Relaxed structures: ZrRh5Al4

The outermost plane of Al on both faces of a (101) film of ZrRh5Al4 was replaced by Mg, Ga or In. The film has 30 atoms in its cell. They relaxed, at the in-plane lattice that an earlier step gave it.

A (101) film of ZrRh5Al4, about 9 Å thick (on the ordered crystal's own axes), relaxed in PBEsol:
30
Lattice="16.2066 0 0 0 2.9549 0 0 0 21.1646" pbc="T T F"
Al 9.083 0 6.557
Rh 1.623 1.477 6.803
Al 12.341 0 7.15
Rh 4.557 1.477 7.323
Zr 15.888 0 7.645
Rh 7.503 1.477 7.669
Rh 10.506 1.477 8.021
Al 2.9 0 8.399
Rh 13.565 1.477 8.664
Al 5.773 0 8.858
Al 8.708 0 9.321
Rh 1.135 1.477 9.578
Al 11.775 0 9.858
Rh 4.078 1.477 10.224
Zr 15.129 0 10.582
Rh 7.025 1.477 10.582
Rh 9.973 1.477 10.941
Al 2.276 0 11.307
Rh 12.916 1.477 11.587
Al 5.343 0 11.843
Al 8.278 0 12.307
Rh 0.485 1.477 12.5
Al 11.151 0 12.766
Rh 3.544 1.477 13.143
Zr 14.37 0 13.52
Rh 6.547 1.477 13.496
Rh 9.493 1.477 13.841
Al 1.71 0 14.014
Rh 12.427 1.477 14.362
Al 4.967 0 14.608

A (101) film of ZrRh5Al4, about 9 Å thick (on the ordered crystal's own axes), relaxed in r2SCAN:
30
Lattice="16.2066 0 0 0 2.9549 0 0 0 21.1646" pbc="T T F"
Al 9.081 0 6.55
Rh 1.625 1.477 6.771
Al 12.328 0 7.145
Rh 4.565 1.477 7.313
Zr 15.883 0 7.622
Rh 7.509 1.477 7.659
Rh 10.501 1.477 8.01
Al 2.902 0 8.386
Rh 13.548 1.477 8.647
Al 5.775 0 8.856
Al 8.706 0 9.319
Rh 1.145 1.477 9.569
Al 11.769 0 9.86
Rh 4.083 1.477 10.216
Zr 15.129 0 10.582
Rh 7.025 1.477 10.582
Rh 9.968 1.477 10.948
Al 2.282 0 11.305
Rh 12.906 1.477 11.595
Al 5.344 0 11.846
Al 8.276 0 12.309
Rh 0.503 1.477 12.518
Al 11.149 0 12.778
Rh 3.55 1.477 13.155
Zr 14.375 0 13.543
Rh 6.542 1.477 13.506
Rh 9.486 1.477 13.851
Al 1.723 0 14.02
Rh 12.425 1.477 14.394
Al 4.969 0 14.615

A (101) film of ZrRh5Al4, about 9 Å thick (on the ordered crystal's own axes), with Mg for the outermost Al, relaxed in PBEsol:
30
Lattice="16.2066 0 0 0 2.9549 0 0 0 21.0329" pbc="T T F"
Mg 9.134 0 6.258
Rh 1.625 1.477 6.741
Al 12.318 0 7.109
Rh 4.559 1.477 7.257
Zr 15.891 0 7.58
Rh 7.468 1.477 7.624
Rh 10.533 1.477 8.013
Al 2.912 0 8.341
Rh 13.584 1.477 8.612
Al 5.8 0 8.794
Al 8.711 0 9.196
Rh 1.141 1.477 9.513
Al 11.753 0 9.787
Rh 4.096 1.477 10.138
Zr 15.129 0 10.516
Rh 7.025 1.477 10.516
Rh 9.955 1.477 10.895
Al 2.297 0 11.246
Rh 12.909 1.477 11.52
Al 5.339 0 11.837
Al 8.251 0 12.239
Rh 0.466 1.477 12.421
Al 11.139 0 12.692
Rh 3.518 1.477 13.02
Rh 6.583 1.477 13.409
Zr 14.366 0 13.453
Rh 9.492 1.477 13.776
Al 1.733 0 13.924
Rh 12.425 1.477 14.292
Mg 4.916 0 14.775

A (101) film of ZrRh5Al4, about 9 Å thick (on the ordered crystal's own axes), with Mg for the outermost Al, relaxed in r2SCAN:
30
Lattice="16.2066 0 0 0 2.9549 0 0 0 21.0329" pbc="T T F"
Mg 9.134 0 6.251
Rh 1.624 1.477 6.71
Al 12.303 0 7.105
Rh 4.566 1.477 7.243
Zr 15.886 0 7.556
Rh 7.475 1.477 7.613
Rh 10.526 1.477 8.003
Al 2.916 0 8.329
Rh 13.568 1.477 8.596
Al 5.804 0 8.788
Al 8.708 0 9.196
Rh 1.151 1.477 9.505
Al 11.744 0 9.789
Rh 4.101 1.477 10.128
Zr 15.129 0 10.516
Rh 7.025 1.477 10.516
Rh 9.95 1.477 10.905
Al 2.306 0 11.244
Rh 12.9 1.477 11.528
Al 5.343 0 11.837
Al 8.246 0 12.245
Rh 0.482 1.477 12.437
Al 11.135 0 12.704
Rh 3.524 1.477 13.03
Rh 6.575 1.477 13.42
Zr 14.372 0 13.477
Rh 9.484 1.477 13.79
Al 1.748 0 13.928
Rh 12.426 1.477 14.323
Mg 4.917 0 14.782

A (101) film of ZrRh5Al4, about 9 Å thick (on the ordered crystal's own axes), with Ga for the outermost Al, relaxed in PBEsol:
30
Lattice="16.2066 0 0 0 2.9549 0 0 0 21.0329" pbc="T T F"
Ga 9.075 0 6.443
Rh 1.625 1.477 6.739
Al 12.349 0 7.084
Rh 4.548 1.477 7.258
Zr 15.891 0 7.58
Rh 7.495 1.477 7.617
Rh 10.518 1.477 7.96
Al 2.895 0 8.339
Rh 13.573 1.477 8.598
Al 5.77 0 8.792
Al 8.713 0 9.257
Rh 1.135 1.477 9.518
Al 11.772 0 9.783
Rh 4.079 1.477 10.156
Zr 15.129 0 10.516
Rh 7.025 1.477 10.516
Rh 9.972 1.477 10.877
Al 2.279 0 11.25
Rh 12.915 1.477 11.515
Al 5.337 0 11.776
Al 8.281 0 12.241
Rh 0.477 1.477 12.435
Al 11.156 0 12.694
Rh 3.533 1.477 13.073
Rh 6.555 1.477 13.416
Zr 14.366 0 13.453
Rh 9.503 1.477 13.775
Al 1.701 0 13.949
Rh 12.426 1.477 14.294
Ga 4.975 0 14.59

A (101) film of ZrRh5Al4, about 9 Å thick (on the ordered crystal's own axes), with Ga for the outermost Al, relaxed in r2SCAN:
30
Lattice="16.2066 0 0 0 2.9549 0 0 0 21.0329" pbc="T T F"
Ga 9.076 0 6.43
Rh 1.625 1.477 6.707
Al 12.336 0 7.08
Rh 4.557 1.477 7.246
Zr 15.884 0 7.555
Rh 7.504 1.477 7.609
Rh 10.513 1.477 7.953
Al 2.898 0 8.324
Rh 13.554 1.477 8.584
Al 5.773 0 8.788
Al 8.713 0 9.257
Rh 1.146 1.477 9.507
Al 11.765 0 9.788
Rh 4.085 1.477 10.145
Zr 15.129 0 10.516
Rh 7.025 1.477 10.516
Rh 9.966 1.477 10.887
Al 2.286 0 11.245
Rh 12.905 1.477 11.526
Al 5.337 0 11.776
Al 8.277 0 12.245
Rh 0.497 1.477 12.449
Al 11.152 0 12.709
Rh 3.538 1.477 13.08
Rh 6.547 1.477 13.424
Zr 14.373 0 13.478
Rh 9.493 1.477 13.787
Al 1.715 0 13.953
Rh 12.425 1.477 14.326
Ga 4.975 0 14.603

A (101) film of ZrRh5Al4, about 9 Å thick (on the ordered crystal's own axes), with In for the outermost Al, relaxed in PBEsol:
30
Lattice="16.2066 0 0 0 2.9549 0 0 0 21.0329" pbc="T T F"
In 9.072 0 6.089
Rh 1.635 1.477 6.747
Al 12.345 0 7.09
Rh 4.539 1.477 7.271
Zr 15.9 0 7.576
Rh 7.449 1.477 7.637
Rh 10.532 1.477 7.986
Al 2.896 0 8.36
Rh 13.592 1.477 8.593
Al 5.764 0 8.811
Al 8.715 0 9.21
Rh 1.135 1.477 9.527
Al 11.771 0 9.77
Rh 4.085 1.477 10.166
Zr 15.129 0 10.516
Rh 7.025 1.477 10.516
Rh 9.966 1.477 10.867
Al 2.279 0 11.263
Rh 12.915 1.477 11.506
Al 5.335 0 11.823
Al 8.286 0 12.222
Rh 0.459 1.477 12.44
Al 11.154 0 12.673
Rh 3.518 1.477 13.047
Rh 6.601 1.477 13.396
Zr 14.357 0 13.457
Rh 9.512 1.477 13.762
Al 1.706 0 13.943
Rh 12.416 1.477 14.286
In 4.979 0 14.944

A (101) film of ZrRh5Al4, about 9 Å thick (on the ordered crystal's own axes), with In for the outermost Al, relaxed in r2SCAN:
30
Lattice="16.2066 0 0 0 2.9549 0 0 0 21.0329" pbc="T T F"
In 9.075 0 6.051
Rh 1.634 1.477 6.714
Al 12.33 0 7.09
Rh 4.55 1.477 7.255
Zr 15.894 0 7.552
Rh 7.464 1.477 7.628
Rh 10.527 1.477 7.98
Al 2.902 0 8.343
Rh 13.572 1.477 8.582
Al 5.774 0 8.802
Al 8.715 0 9.211
Rh 1.147 1.477 9.515
Al 11.76 0 9.775
Rh 4.092 1.477 10.151
Zr 15.129 0 10.516
Rh 7.025 1.477 10.516
Rh 9.959 1.477 10.882
Al 2.291 0 11.258
Rh 12.904 1.477 11.518
Al 5.335 0 11.822
Al 8.276 0 12.231
Rh 0.478 1.477 12.451
Al 11.149 0 12.69
Rh 3.524 1.477 13.053
Rh 6.586 1.477 13.405
Zr 14.364 0 13.481
Rh 9.501 1.477 13.778
Al 1.721 0 13.943
Rh 12.417 1.477 14.319
In 4.975 0 14.982
